Relaxed structures: CoPS

Films of CoPS with (100) faces were cut to different thicknesses. Each has the bulk's composition, and bare surfaces. The in-plane lattice was held at the bulk's, and all atoms relaxed.

CoPS (Pca21), relaxed in PBEsol:
{"group": "Pca2_1", "cell": {"a": 5.339, "b": 5.357, "c": 5.329}, "sites": [["Co", "4a", 0.0027, 0.2488, 0.9998], ["P", "4a", 0.1178, 0.1289, 0.3815], ["S", "4a", 0.1161, 0.6352, 0.1143]]}

The (100) surface of CoPS (Pca21), 5.3 Å film, relaxed in PBEsol:
12
Lattice="5.3565 0 0 0 5.329 0 0 0 16.9271" pbc="T T F"
S 2.058 1.982 6.549
P 4.746 0.771 7.119
Co 1.323 0.052 7.222
S 3.273 4.622 7.28
Co 3.965 2.648 7.559
P 0.704 3.294 7.615
P 0.704 0.63 9.312
Co 3.965 5.312 9.368
S 3.273 1.957 9.647
Co 1.323 2.716 9.705
P 4.746 3.436 9.808
S 2.058 4.647 10.379

The (100) surface of CoPS (Pca21), 8.0 Å film, relaxed in PBEsol:
18
Lattice="5.3565 0 0 0 5.329 0 0 0 19.5968" pbc="T T F"
S 2.062 2.005 6.519
P 4.831 0.758 6.71
Co 1.374 0.022 7.261
Co 4.024 2.617 7.265
S 3.415 4.694 7.586
P 0.742 3.266 7.714
P 0.665 0.649 9.19
S 3.395 2.048 9.216
Co 1.343 2.662 9.789
Co 4.013 5.327 9.808
P 4.692 3.314 10.407
S 1.962 4.712 10.381
P 4.615 0.602 11.883
S 1.942 2.029 12.011
Co 3.982 2.686 12.335
Co 1.332 5.281 12.332
P 0.526 3.423 12.887
S 3.295 4.669 13.078

The (100) surface of CoPS (Pca21), 8.0 Å film, relaxed in r2SCAN:
18
Lattice="5.4224 0 0 0 5.3893 0 0 0 19.5968" pbc="T T F"
S 2.05 2.055 6.489
P 4.849 0.738 6.629
Co 1.348 0.029 7.242
Co 4.062 2.635 7.226
S 3.446 4.766 7.56
P 0.742 3.298 7.688
P 0.682 0.638 9.188
S 3.454 2.085 9.208
Co 1.345 2.689 9.773
Co 4.077 5.383 9.824
P 4.741 3.333 10.408
S 1.968 4.78 10.389
P 4.68 0.603 11.909
S 1.977 2.072 12.037
Co 4.074 2.724 12.354
Co 1.36 5.33 12.371
P 0.574 3.432 12.968
S 3.372 4.75 13.108

The (100) surface of CoPS (Pca21), 10.7 Å film, relaxed in PBEsol:
24
Lattice="5.3565 0 0 0 5.329 0 0 0 22.2664" pbc="T T F"
S 2.026 2.027 6.513
P 4.792 0.764 6.683
Co 3.987 2.63 7.248
Co 1.338 0.036 7.25
S 3.389 4.712 7.622
P 0.705 3.281 7.721
P 0.649 0.63 9.186
S 3.375 2.049 9.195
Co 1.312 2.654 9.791
Co 3.994 5.308 9.809
P 4.644 3.277 10.43
S 1.93 4.7 10.408
P 4.644 0.613 11.836
S 1.93 2.036 11.859
Co 3.994 2.643 12.457
Co 1.312 5.318 12.475
P 0.649 3.295 13.08
S 3.375 4.714 13.071
P 0.705 0.616 14.545
S 3.389 2.048 14.644
Co 1.338 2.701 15.016
Co 3.987 5.294 15.019
P 4.792 3.428 15.584
S 2.026 4.691 15.754

The (100) surface of CoPS (Pca21), 10.7 Å film, relaxed in r2SCAN:
24
Lattice="5.4224 0 0 0 5.3893 0 0 0 22.2664" pbc="T T F"
S 2.03 2.073 6.469
P 4.826 0.742 6.597
Co 1.329 0.042 7.22
Co 4.04 2.647 7.2
S 3.436 4.78 7.573
P 0.721 3.312 7.674
P 0.676 0.624 9.174
S 3.438 2.086 9.178
Co 1.322 2.685 9.762
Co 4.065 5.366 9.806
P 4.701 3.306 10.407
S 1.95 4.768 10.392
P 4.701 0.612 11.859
S 1.95 2.073 11.874
Co 4.065 2.672 12.461
Co 1.322 5.379 12.504
P 0.676 3.318 13.093
S 3.438 4.78 13.088
P 0.721 0.617 14.592
S 3.436 2.085 14.694
Co 1.329 2.737 15.047
Co 4.04 5.342 15.066
P 4.826 3.436 15.67
S 2.03 4.768 15.798
